Relaxed structures: GeSSe

Sheets with different numbers of (0001) layers were taken from layered GeSSe, stacked as in the bulk. Each sheet stands free in vacuum, and its atoms and in-plane lattice relaxed.

A sheet of GeSSe (P3m1), 1 layer, relaxed in r2SCAN+D3(BJ) (VASP):
3
Lattice="3.4996 0 0 -1.7498 3.0308 0 0 0 15.904" pbc="T T F"
Se 1.75 1.01 6.517
Ge 0 2.021 8.023
S 0 0 9.386

A sheet of GeSSe (P3m1), 2 layers, relaxed in r2SCAN+D3(BJ) (VASP):
6
Lattice="3.5006 0 0 -1.7503 3.0316 0 0 0 21.7309" pbc="T T F"
Se 1.75 1.011 6.422
Ge 0 2.021 7.927
S 0 0 9.29
Se 1.75 1.011 12.441
Ge 0 2.021 13.946
S 0 0 15.309

A sheet of GeSSe (P3m1), 3 layers, relaxed in r2SCAN+D3(BJ) (VASP):
9
Lattice="3.5011 0 0 -1.7505 3.032 0 0 0 27.5577" pbc="T T F"
Se 1.751 1.011 6.345
Ge 0 2.021 7.849
S 0 0 9.212
Se 1.751 1.011 12.344
Ge 0 2.021 13.847
S 0 0 15.21
Se 1.751 1.011 18.348
Ge 0 2.021 19.852
S 0 0 21.215
